Relaxed structures: SiC

In SiC, every Si atom was replaced by Zr or Sn. Each began in the structure of SiC, and the atoms and the lattice relaxed within its symmetry.

SiC (P63mc), relaxed in LAK (VASP):
{"group": "P6_3mc", "cell": {"a": 3.086, "c": 15.142}, "sites": [["C", "2a", 0, 0, 0.1257], ["C", "2b", "1/3", "2/3", 0.292], ["C", "2b", "1/3", "2/3", 0.9585], ["Si", "2a", 0, 0, 0.0003], ["Si", "2b", "1/3", "2/3", 0.167], ["Si", "2b", "1/3", "2/3", 0.8335]]}

ZrC (P63mc), relaxed in PBE (Quantum ESPRESSO):
{"group": "P6_3mc", "cell": {"a": 3.647, "c": 17.081}, "sites": [["C", "2a", 0, 0, 0.1252], ["C", "2b", "1/3", "2/3", 0.2928], ["C", "2b", "1/3", "2/3", 0.9639], ["Zr", "2a", 0, 0, 0.4983], ["Zr", "2b", "1/3", "2/3", 0.1629], ["Zr", "2b", "1/3", "2/3", 0.8338]]}

ZrC (P63mc), relaxed in AM05 (SIESTA):
{"group": "P6_3mc", "cell": {"a": 3.629, "c": 16.837}, "sites": [["C", "2a", 0, 0, 0.1254], ["C", "2b", "1/3", "2/3", 0.2931], ["C", "2b", "1/3", "2/3", 0.9648], ["Zr", "2a", 0, 0, 0.4977], ["Zr", "2b", "1/3", "2/3", 0.1622], ["Zr", "2b", "1/3", "2/3", 0.8338]]}

SnC (P63mc), relaxed in PBEsol (VASP):
{"group": "P6_3mc", "cell": {"a": 3.57, "c": 17.494}, "sites": [["C", "2a", 0, 0, 0.1255], ["C", "2b", "1/3", "2/3", 0.292], ["C", "2b", "1/3", "2/3", 0.9586], ["Sn", "2a", 0, 0, 0.0003], ["Sn", "2b", "1/3", "2/3", 0.167], ["Sn", "2b", "1/3", "2/3", 0.8336]]}

SnC (P63mc), relaxed in LAK (VASP):
{"group": "P6_3mc", "cell": {"a": 3.609, "c": 17.684}, "sites": [["C", "2a", 0, 0, 0.1256], ["C", "2b", "1/3", "2/3", 0.292], ["C", "2b", "1/3", "2/3", 0.9586], ["Sn", "2a", 0, 0, 0.0002], ["Sn", "2b", "1/3", "2/3", 0.167], ["Sn", "2b", "1/3", "2/3", 0.8334]]}

SnC (P63mc), relaxed in AM05 (SIESTA):
{"group": "P6_3mc", "cell": {"a": 3.583, "c": 17.564}, "sites": [["C", "2a", 0, 0, 0.1255], ["C", "2b", "1/3", "2/3", 0.292], ["C", "2b", "1/3", "2/3", 0.9585], ["Sn", "2a", 0, 0, 0.0003], ["Sn", "2b", "1/3", "2/3", 0.167], ["Sn", "2b", "1/3", "2/3", 0.8336]]}
